Relaxed structures: HfTi2MoN4

One point defect at a time was put into HfTi2MoN4: N vacancy (next to 3 Mo and 3 Ti); Hf-on-Ti antisite. The perfect cell has 32 atoms. Its lattice was held, and the atoms relaxed.

HfTi2MoN4 (P-3m1), relaxed in r2SCAN+SOC:
{"group": "P-3m1", "cell": {"a": 2.979, "c": 10.837}, "sites": [["Hf", "1a", 0, 0, 0], ["Mo", "1b", 0, 0, 0.5], ["N", "2d", "1/3", "2/3", 0.3689], ["N", "2d", "1/3", "2/3", 0.8688], ["Ti", "2c", 0, 0, 0.2527]]}

A neutral N vacancy (next to 3 Mo and 3 Ti) in HfTi2MoN4 (P-3m1), 32-atom cell, relaxed in r2SCAN:
{"group": "P3m1", "cell": {"a": 5.958, "c": 10.84}, "sites": [["Hf", "1c", "2/3", "1/3", 0.0007], ["Hf", "3d", 0.1664, 0.3329, 0.9998], ["Mo", "1c", "2/3", "1/3", 0.4999], ["Mo", "3d", 0.1746, 0.3492, 0.5029], ["N", "1a", 0, 0, 0.8694], ["N", "1b", "1/3", "2/3", 0.1323], ["N", "1b", "1/3", "2/3", 0.6309], ["N", "3d", 0.3305, 0.1653, 0.1341], ["N", "3d", 0.3315, 0.1658, 0.6275], ["N", "3d", 0.5001, 0.0003, 0.867], ["N", "3d", 0.5002, 0.0003, 0.3685], ["Ti", "1c", "2/3", "1/3", 0.2533], ["Ti", "1c", "2/3", "1/3", 0.7476], ["Ti", "3d", 0.1641, 0.3282, 0.7474], ["Ti", "3d", 0.1694, 0.3388, 0.2508]]}

A neutral N vacancy (next to 3 Mo and 3 Ti) in HfTi2MoN4 (P-3m1), 32-atom cell, relaxed in PBEsol:
{"group": "P3m1", "cell": {"a": 5.873, "c": 10.91}, "sites": [["Hf", "1a", 0, 0, 0.0005], ["Hf", "3d", 0.0006, 0.5003, 0.9999], ["Mo", "1a", 0, 0, 0.5002], ["Mo", "3d", 0.5077, 0.0155, 0.5027], ["N", "1b", "1/3", "2/3", 0.8669], ["N", "1c", "2/3", "1/3", 0.1344], ["N", "1c", "2/3", "1/3", 0.6281], ["N", "3d", 0.1678, 0.3356, 0.6253], ["N", "3d", 0.1679, 0.3358, 0.1362], ["N", "3d", 0.3331, 0.1665, 0.865], ["N", "3d", 0.3336, 0.1668, 0.3712], ["Ti", "1a", 0, 0, 0.2532], ["Ti", "1a", 0, 0, 0.7474], ["Ti", "3d", 0.0046, 0.5023, 0.7473], ["Ti", "3d", 0.5035, 0.007, 0.2513]]}

A neutral N vacancy (next to 3 Mo and 3 Ti) in HfTi2MoN4 (P-3m1), 32-atom cell, relaxed in r2SCAN+SOC:
{"group": "P3m1", "cell": {"a": 5.958, "c": 10.837}, "sites": [["Hf", "1c", "2/3", "1/3", 0.0007], ["Hf", "3d", 0.1664, 0.3329, 0.9998], ["Mo", "1c", "2/3", "1/3", 0.4999], ["Mo", "3d", 0.1746, 0.3493, 0.5028], ["N", "1a", 0, 0, 0.8696], ["N", "1b", "1/3", "2/3", 0.1322], ["N", "1b", "1/3", "2/3", 0.6311], ["N", "3d", 0.3305, 0.1653, 0.1339], ["N", "3d", 0.3316, 0.1658, 0.6277], ["N", "3d", 0.5001, 0.0003, 0.8672], ["N", "3d", 0.5002, 0.0003, 0.3684], ["Ti", "1c", "2/3", "1/3", 0.2532], ["Ti", "1c", "2/3", "1/3", 0.7477], ["Ti", "3d", 0.1641, 0.3282, 0.7475], ["Ti", "3d", 0.1694, 0.3388, 0.2507]]}

A neutral Hf-on-Ti antisite in HfTi2MoN4 (P-3m1), 32-atom cell, relaxed in r2SCAN:
{"group": "P3m1", "cell": {"a": 5.958, "c": 10.84}, "sites": [["Hf", "1a", 0, 0, 0.0058], ["Hf", "1a", 0, 0, 0.7473], ["Hf", "3d", 0.5001, 0.0002, 0.0009], ["Mo", "1a", 0, 0, 0.4955], ["Mo", "3d", 0.5135, 0.0271, 0.4985], ["N", "1b", "1/3", "2/3", 0.3748], ["N", "1b", "1/3", "2/3", 0.8697], ["N", "1c", "2/3", "1/3", 0.1322], ["N", "1c", "2/3", "1/3", 0.6356], ["N", "3d", 0.1677, 0.3353, 0.1332], ["N", "3d", 0.1703, 0.3406, 0.6244], ["N", "3d", 0.3332, 0.1666, 0.3674], ["N", "3d", 0.3361, 0.1681, 0.8716], ["Ti", "1a", 0, 0, 0.254], ["Ti", "3d", 0.0049, 0.5024, 0.2524], ["Ti", "3d", 0.0063, 0.5032, 0.7466]]}

A neutral Hf-on-Ti antisite in HfTi2MoN4 (P-3m1), 32-atom cell, relaxed in PBEsol:
{"group": "P3m1", "cell": {"a": 5.873, "c": 10.91}, "sites": [["Hf", "1a", 0, 0, 0.0049], ["Hf", "1a", 0, 0, 0.7469], ["Hf", "3d", 0.5, 0.0001, 0.0011], ["Mo", "1a", 0, 0, 0.4961], ["Mo", "3d", 0.5086, 0.0172, 0.4985], ["N", "1b", "1/3", "2/3", 0.375], ["N", "1b", "1/3", "2/3", 0.867], ["N", "1c", "2/3", "1/3", 0.1346], ["N", "1c", "2/3", "1/3", 0.6306], ["N", "3d", 0.1673, 0.3346, 0.1352], ["N", "3d", 0.1706, 0.3411, 0.6226], ["N", "3d", 0.3332, 0.1666, 0.3699], ["N", "3d", 0.3379, 0.1689, 0.8699], ["Ti", "1a", 0, 0, 0.2534], ["Ti", "3d", 0.0031, 0.5015, 0.253], ["Ti", "3d", 0.0037, 0.5018, 0.7468]]}

A neutral Hf-on-Ti antisite in HfTi2MoN4 (P-3m1), 32-atom cell, relaxed in r2SCAN+SOC:
{"group": "P3m1", "cell": {"a": 5.958, "c": 10.837}, "sites": [["Hf", "1a", 0, 0, 0.0057], ["Hf", "1a", 0, 0, 0.7473], ["Hf", "3d", 0.5001, 0.0002, 0.0009], ["Mo", "1a", 0, 0, 0.4955], ["Mo", "3d", 0.5136, 0.0271, 0.4985], ["N", "1b", "1/3", "2/3", 0.3748], ["N", "1b", "1/3", "2/3", 0.8699], ["N", "1c", "2/3", "1/3", 0.132], ["N", "1c", "2/3", "1/3", 0.6356], ["N", "3d", 0.1677, 0.3353, 0.133], ["N", "3d", 0.1703, 0.3406, 0.6244], ["N", "3d", 0.3331, 0.1666, 0.3674], ["N", "3d", 0.3361, 0.168, 0.8718], ["Ti", "1a", 0, 0, 0.2539], ["Ti", "3d", 0.0049, 0.5025, 0.2523], ["Ti", "3d", 0.0064, 0.5032, 0.7467]]}
